Crystal record: IrPdGe2 (P21/c)

This crystal was modelled from PdGe (Pnma) by making a 2 + 2 superlattice of Pd and Ir (010) planes.

Method
The geometry is from r2SCAN (our DFT code, 500 eV cutoff) under symmetry constraints. Single-point runs followed with the hybrid HISS+SOC (our DFT code). Values from the hybrid HSE06 (our DFT code) and PBEsol (our DFT code) follow a separate relaxation.

Computing times, on virtual CPUs of a shared AMD EPYC server
Method | k-points | One run
r2SCAN (our DFT code) | 5×5×4 | 2.2 min on 1 CPU
r2SCAN (VASP) | 5×5×4 | not given
PBEsol (our DFT code) | 5×5×4 | 86 s on 1 CPU
MVS (VASP) | 5×5×4 | not given
r2SCAN+SOC (our DFT code) | 5×5×4 | 2.8 min on 6 CPUs
HISS+SOC (our DFT code) | 5×5×4 | 13 min on 16 CPUs
HSE06 (our DFT code) | 5×5×4 | 78 s on 8 CPUs
One run is the wall time to compute the 16-atom cell from scratch, at fixed geometry with those k-points, plus any analysis of its bands, orbitals and charges, which differs between methods.

HSE06 tends to make a metal's bands too wide and its moments too large, so a GGA is often nearer to measurement. HISS+SOC tends to make a metal's bands too wide and its moments too large, so a GGA is often nearer to measurement. HISS is a doubly range-separated hybrid on PBE, with exact exchange only at middle range. The density of states is a broadened average over interpolated bands, and can be 20% or more from the value at the Fermi level itself.

Structure
data_IrPdGe2
_symmetry_space_group_name_H-M 'P21/c'
_symmetry_Int_Tables_number 14
_cell_length_a 7.157
_cell_length_b 6.298
_cell_length_c 5.612
_cell_angle_alpha 90
_cell_angle_beta 90.24
_cell_angle_gamma 90
loop_
_atom_site_label
_atom_site_fract_x
_atom_site_fract_y
_atom_site_fract_z
Ge1 0.3796 0.0744 0.3111
Ge2 0.1306 0.5836 0.1882
Ir1 0.376 0.7984 0.0009
Pd1 0.1259 0.1963 0.0021

Properties
Property | Method and value
Formation energy (eV/atom) | r2SCAN gives −0.418, HSE06 gives −0.560, PBEsol gives −0.456
Volume per atom (Å³) | r2SCAN gives 15.81, HSE06 gives 15.63, PBEsol gives 15.57
Bulk modulus (GPa) | PBEsol gives 171
Density of states within 0.4 eV of E_F (states/eV per atom) | r2SCAN gives 0.24, HSE06 gives 0.18, PBEsol gives 0.27, HISS+SOC gives 0.17
Shear modulus (GPa) | PBEsol gives 69
Debye temperature from elasticity (K) | PBEsol gives 323

It has no band gap in r2SCAN. It has none in HISS+SOC or HSE06 either.

Stability
At 0 K, PBEsol finds no imaginary vibration at the zone centre.